Relaxed structures: NiPt3

In NiPt3, every Ni atom was replaced by Sc or Zn. Each began in the structure of NiPt3, and the atoms and the lattice relaxed within its symmetry.

ZnPt3 (Pm-3m), held on the lattice of NiPt3, relaxed in PBE (VASP):
{"group": "Pm-3m", "cell": {"a": 3.876}, "sites": [["Pt", "3c", 0, 0.5, 0.5], ["Zn", "1a", 0, 0, 0]]}
